Computed properties of LuBiSc2O6 (R32)

This crystal was modelled from LaYSc2O6 (R32; itself made from LaAlO3 by substitution) by replacing La by Ti, then replacing Y by Bi, then replacing Ti by Lu.

Method
Structure relaxed by PBE in the program VASP. Also run on that structure: r2SCAN (VASP). Relaxed separately: the machine-learned potential MACE-MPA-0.

Computing times, on virtual CPUs of a shared server
Method | k-points | One run
PBE (VASP) | 7×7×7 | 3.8 min on 2 CPUs
r2SCAN (VASP) | 7×7×7 | 7.4 min on 2 CPUs
MACE-MPA-0 | n/a | under 1 s on 1 CPU
One run is the wall time to compute the 10-atom cell from scratch, at fixed geometry with those k-points, plus any analysis of its bands, orbitals and charges, which differs between methods.

A machine-learned potential finds that this structure, once disturbed, distorts and gains at least 68 meV per atom. Spin-orbit coupling is left out of the properties listed below, though the crystal holds Bi.

Structure
The crystal is trigonal (R32). Its primitive cell in POSCAR format:
LuBiSc2O6
1.0
2.8559 1.6489 4.6107
-2.8559 1.6489 4.6107
0 -3.2977 4.6107
O Sc Bi Lu
6 2 1 1
Direct
0.5979 0 0.4021
0 0.4021 0.5979
0.4021 0.5979 0
0.8786 0.5 0.1214
0.1214 0.8786 0.5
0.5 0.1214 0.8786
0.7516 0.7516 0.7516
0.2484 0.2484 0.2484
0 0 0
0.5 0.5 0.5

Properties
Property | PBE | MACE-MPA-0 | r2SCAN
Band gap (eV) | 1.76 | n/a | 2.07
Formation energy (eV/atom) | −2.831 | −3.010 | n/a
Volume per atom (Å³) | 13.03 | 12.98 | n/a
Harmonic-mean electron mass (m_e) | 0.565 | n/a | 0.566
Harmonic-mean hole mass (m_e) | 3.37 | n/a | 2.94

In PBE the gap is direct; the valence edge is mainly O p; the conduction edge is mainly Bi p.

Stability
At 0 K, MACE-MPA-0 finds it unstable, with imaginary vibration at the zone centre (down to 164i cm⁻¹).